YMnAs2 (P4/nmm)

This crystal was derived from YCuAs2 (P4/nmm) by replacing Cu by Mn.

How was it computed?
Structure relaxed by PBE in the program VASP. Relaxed separately: the machine-learned potential SevenNet-0.

Computing times, on virtual CPUs of a shared server
Method | k-points | One run
PBE (VASP) | 10×10×4 | 3.1 min on 4 CPUs
SevenNet-0 | n/a | under 1 s on 1 CPU
One run is the wall time to compute the 8-atom cell from scratch, at fixed geometry with those k-points, plus any analysis of its bands, orbitals and charges, which differs between methods.

The density of states is a broadened average over interpolated bands, and can be 20% or more from the value at the Fermi level itself. The formation energy's elemental references include antiferromagnetic fcc Mn. Bulk YMnAs2 was computed with parallel spins. At its relaxed geometry under PBE, the lower of two antiparallel starts ends within 15 meV per magnetic atom, so the true order is left open.

What does the calculation predict?
Method | Formation energy (eV/atom) | Spin moment per atom (μB) | Volume per atom (Å³) | Density of states at E_F (states/eV per atom)
PBE | −0.823 | 0.47 | 18.59 | 0.43
SevenNet-0 | −0.830 | n/a | 19.02 | n/a

It has no band gap in PBE, and the states at the Fermi level are mainly Mn d.

What is known of its stability?
At 0 K, SevenNet-0 finds almost no stiffness against one strain.

Where are the atoms?
The crystal is tetragonal (P4/nmm). Its primitive cell in extended XYZ format, in Å:
8
Lattice="3.86 0 0 0 3.86 0 0 0 9.9818" pbc="T T T"
Mn 1.93 1.93 4.991
Mn 0 0 4.991
As 0 0 0
As 1.93 1.93 0
As 0 1.93 3.481
As 1.93 0 6.5
Y 0 1.93 7.685
Y 1.93 0 2.297